Relaxed structures: TiMoS4

Shear strain was applied to TiMoS4 between [11-20] and [1-100]. The strain is the decrease of the right angle between them, in hundredths of a radian. Only the atoms relaxed in the strained cells.

TiMoS4 (P-6m2), +0.75% shear strain between [11-20] and [1-100], relaxed in r2SCAN+D3(BJ) (VASP):
{"group": "Pm", "cell": {"a": 3.233, "b": 12.132, "c": 3.244, "beta": 119.68}, "sites": [["Mo", "1a", 0.6664, 0, 0.3338], ["S", "2c", 0.333, 0.1259, 0.6677], ["S", "2c", 0.6669, 0.3752, 0.332], ["Ti", "1b", 0.3337, 0.5, 0.6668]]}

TiMoS4 (P-6m2), +0.75% shear strain between [11-20] and [1-100], relaxed in PBE+D3(BJ) (VASP):
{"group": "Pm", "cell": {"a": 3.206, "b": 11.864, "c": 3.217, "beta": 119.68}, "sites": [["Mo", "1a", 0.6667, 0, 0.3334], ["S", "2c", 0.3333, 0.1298, 0.6674], ["S", "2c", 0.6667, 0.3714, 0.3322], ["Ti", "1b", 0.3333, 0.5, 0.6674]]}

TiMoS4 (P-6m2), +1.5% shear strain between [11-20] and [1-100], relaxed in r2SCAN+D3(BJ) (VASP):
{"group": "Pm", "cell": {"a": 3.223, "b": 12.132, "c": 3.244, "beta": 119.35}, "sites": [["Mo", "1a", 0.6664, 0, 0.3335], ["S", "2c", 0.333, 0.1259, 0.6682], ["S", "2c", 0.6669, 0.3752, 0.3313], ["Ti", "1b", 0.3336, 0.5, 0.6676]]}

TiMoS4 (P-6m2), +1.5% shear strain between [11-20] and [1-100], relaxed in PBE+D3(BJ) (VASP):
{"group": "Pm", "cell": {"a": 3.196, "b": 11.864, "c": 3.217, "beta": 119.35}, "sites": [["Mo", "1a", 0.6667, 0, 0.3333], ["S", "2c", 0.3333, 0.1298, 0.668], ["S", "2c", 0.6667, 0.3714, 0.3312], ["Ti", "1b", 0.3334, 0.5, 0.6682]]}

TiMoS4 (P-6m2), +2.25% shear strain between [11-20] and [1-100], relaxed in r2SCAN+D3(BJ) (VASP):
{"group": "Pm", "cell": {"a": 3.212, "b": 12.132, "c": 3.244, "beta": 119.03}, "sites": [["Mo", "1a", 0.6661, 0, 0.3338], ["S", "2c", 0.3326, 0.1259, 0.669], ["S", "2c", 0.6673, 0.3752, 0.3302], ["Ti", "1b", 0.3341, 0.5, 0.6679]]}

TiMoS4 (P-6m2), +2.25% shear strain between [11-20] and [1-100], relaxed in PBE+D3(BJ) (VASP):
{"group": "Pm", "cell": {"a": 3.186, "b": 11.864, "c": 3.217, "beta": 119.03}, "sites": [["Mo", "1a", 0.6666, 0, 0.3333], ["S", "2c", 0.3332, 0.1298, 0.6688], ["S", "2c", 0.6668, 0.3714, 0.3301], ["Ti", "1b", 0.3335, 0.5, 0.6688]]}
